Relaxed structures: Si8C3Ge5

Hydrostatic pressure was applied to Si8C3Ge5. The atoms and the lattice relaxed at each pressure.

Si8C3Ge5 (Pm), unstable to distortion according to a learned potential, relaxed in PBEsol (GPAW):
{"group": "Pm", "cell": {"a": 5.961, "b": 3.644, "c": 12.586, "beta": 90.16}, "sites": [["C", "1a", 0.4524, 0, 0.6376], ["C", "1a", 0.5644, 0, 0.3598], ["C", "1b", 0.5582, 0.5, 0.5905], ["Ge", "1a", 0.4458, 0, 0.2084], ["Ge", "1b", 0.0517, 0.5, 0.9102], ["Ge", "1b", 0.4502, 0.5, 0.8951], ["Ge", "1b", 0.4615, 0.5, 0.4356], ["Ge", "1b", 0.5629, 0.5, 0.0895], ["Si", "1a", 0.0542, 0, 0.1849], ["Si", "1a", 0.1206, 0, 0.6472], ["Si", "1a", 0.5554, 0, 0.7813], ["Si", "1a", 0.8823, 0, 0.3473], ["Si", "1a", 0.9405, 0, 0.8081], ["Si", "1b", 0.0523, 0.5, 0.424], ["Si", "1b", 0.8935, 0.5, 0.5923], ["Si", "1b", 0.9541, 0.5, 0.0879]]}

Si8C3Ge5 (Pm), at 4 GPa, relaxed in r2SCAN (VASP):
{"group": "Pm", "cell": {"a": 5.91, "b": 3.617, "c": 12.423, "beta": 90.16}, "sites": [["C", "1a", 0.4491, 0, 0.6412], ["C", "1a", 0.5655, 0, 0.3579], ["C", "1b", 0.5614, 0.5, 0.5891], ["Ge", "1a", 0.4456, 0, 0.2058], ["Ge", "1b", 0.0522, 0.5, 0.9106], ["Ge", "1b", 0.4485, 0.5, 0.8972], ["Ge", "1b", 0.4605, 0.5, 0.4341], ["Ge", "1b", 0.5635, 0.5, 0.0896], ["Si", "1a", 0.0559, 0, 0.1828], ["Si", "1a", 0.1168, 0, 0.6495], ["Si", "1a", 0.5549, 0, 0.7854], ["Si", "1a", 0.884, 0, 0.3454], ["Si", "1a", 0.9396, 0, 0.8113], ["Si", "1b", 0.0529, 0.5, 0.4221], ["Si", "1b", 0.8972, 0.5, 0.5907], ["Si", "1b", 0.9524, 0.5, 0.0874]]}

Si8C3Ge5 (Pm), at 4 GPa, relaxed in PBEsol (GPAW):
{"group": "Pm", "cell": {"a": 5.899, "b": 3.587, "c": 12.426, "beta": 90.15}, "sites": [["C", "1a", 0.4549, 0, 0.6355], ["C", "1a", 0.5629, 0, 0.3609], ["C", "1b", 0.5565, 0.5, 0.5914], ["Ge", "1a", 0.4453, 0, 0.2089], ["Ge", "1b", 0.0523, 0.5, 0.9099], ["Ge", "1b", 0.4515, 0.5, 0.8954], ["Ge", "1b", 0.4615, 0.5, 0.4359], ["Ge", "1b", 0.5616, 0.5, 0.0892], ["Si", "1a", 0.054, 0, 0.1859], ["Si", "1a", 0.1239, 0, 0.6453], ["Si", "1a", 0.5553, 0, 0.7804], ["Si", "1a", 0.8811, 0, 0.3483], ["Si", "1a", 0.9411, 0, 0.8061], ["Si", "1b", 0.0538, 0.5, 0.4252], ["Si", "1b", 0.8909, 0.5, 0.594], ["Si", "1b", 0.9533, 0.5, 0.0877]]}

Si8C3Ge5 (Pm), at 8 GPa, relaxed in r2SCAN (VASP):
{"group": "Pm", "cell": {"a": 5.858, "b": 3.571, "c": 12.28, "beta": 90.15}, "sites": [["C", "1a", 0.4512, 0, 0.6391], ["C", "1a", 0.5643, 0, 0.359], ["C", "1b", 0.5598, 0.5, 0.5902], ["Ge", "1a", 0.4454, 0, 0.2064], ["Ge", "1b", 0.0528, 0.5, 0.9103], ["Ge", "1b", 0.4495, 0.5, 0.8972], ["Ge", "1b", 0.4607, 0.5, 0.4346], ["Ge", "1b", 0.5624, 0.5, 0.0892], ["Si", "1a", 0.056, 0, 0.1836], ["Si", "1a", 0.1196, 0, 0.6478], ["Si", "1a", 0.5547, 0, 0.7844], ["Si", "1a", 0.8829, 0, 0.3463], ["Si", "1a", 0.9398, 0, 0.8097], ["Si", "1b", 0.0545, 0.5, 0.423], ["Si", "1b", 0.8948, 0.5, 0.5919], ["Si", "1b", 0.9517, 0.5, 0.0873]]}

Si8C3Ge5 (Pm), at 8 GPa, relaxed in PBEsol (GPAW):
{"group": "Pm", "cell": {"a": 5.844, "b": 3.537, "c": 12.297, "beta": 90.16}, "sites": [["C", "1a", 0.4571, 0, 0.6337], ["C", "1a", 0.5617, 0, 0.3617], ["C", "1b", 0.5552, 0.5, 0.5918], ["Ge", "1a", 0.445, 0, 0.2093], ["Ge", "1b", 0.0526, 0.5, 0.9097], ["Ge", "1b", 0.4527, 0.5, 0.8954], ["Ge", "1b", 0.4616, 0.5, 0.436], ["Ge", "1b", 0.5604, 0.5, 0.0887], ["Si", "1a", 0.0538, 0, 0.187], ["Si", "1a", 0.1269, 0, 0.6434], ["Si", "1a", 0.5551, 0, 0.7794], ["Si", "1a", 0.8802, 0, 0.3494], ["Si", "1a", 0.9418, 0, 0.804], ["Si", "1b", 0.0549, 0.5, 0.4269], ["Si", "1b", 0.8885, 0.5, 0.596], ["Si", "1b", 0.9527, 0.5, 0.0875]]}
